Computed properties of Si3N2O3 (Cmc21)

This crystal was derived from Ge3N2O3 (Cmc21; itself made from Ti3N2O3 by substitution) by replacing Ge by Si.

The geometry is from PBEsol (Quantum ESPRESSO, 40 Ry cutoff) under symmetry constraints. Single-point runs followed with the hybrid HSE06@PBE (GPAW) and SCAN (VASP). Values from the machine-learned potential MACE-MPA-0 follow a separate relaxation.

Computing times, on virtual CPUs of a shared server
Method | k-points | One run
PBEsol (Quantum ESPRESSO) | 8×8×3 | 1.7 min on 4 CPUs
SCAN (VASP) | 8×8×3 | not given
HSE06@PBE (GPAW) | 5×5×2 | not given
MACE-MPA-0 | n/a | 1.6 s on 1 CPU
One run is the wall time to compute the 16-atom cell from scratch, at fixed geometry with those k-points, plus any analysis of its bands, orbitals and charges, which differs between methods.

A machine-learned potential finds that this structure, once disturbed, distorts and gains at least 32 meV per atom.

Property | Method and value
Band gap (eV) | PBEsol gives 3.06, HSE06@PBE gives 4.70, SCAN gives 3.72
Formation energy (eV/atom) | PBEsol gives −1.866, MACE-MPA-0 gives −1.810
Volume per atom (Å³) | PBEsol gives 9.07, MACE-MPA-0 gives 9.41
Bulk modulus (GPa) | MACE-MPA-0 gives 234
Harmonic-mean electron mass (m_e) | PBEsol gives 0.586, SCAN gives 0.580

In PBEsol the gap is indirect; the valence edge is mainly N p; the conduction edge is mainly Si p and Si s.

At 0 K, MACE-MPA-0 finds it unstable, with imaginary vibration in a supercell of 64 atoms (down to 110i cm⁻¹).

Orthorhombic, Cmc21 (No. 36), with a = 3.329 Å, b = 9.156 Å, c = 9.519 Å
N 4a (0, 0.047, 0.879), 4a (0, 0.703, 0.081)
O 4a (0, 0.039, 0.611), 4a (0, 0.678, 0.438), 4a (0, 0.256, 0.275)
Si 4a (0, 0.133, 0.438), 4a (0, 0.136, 0.039), 4a (0, 0.170, 0.739)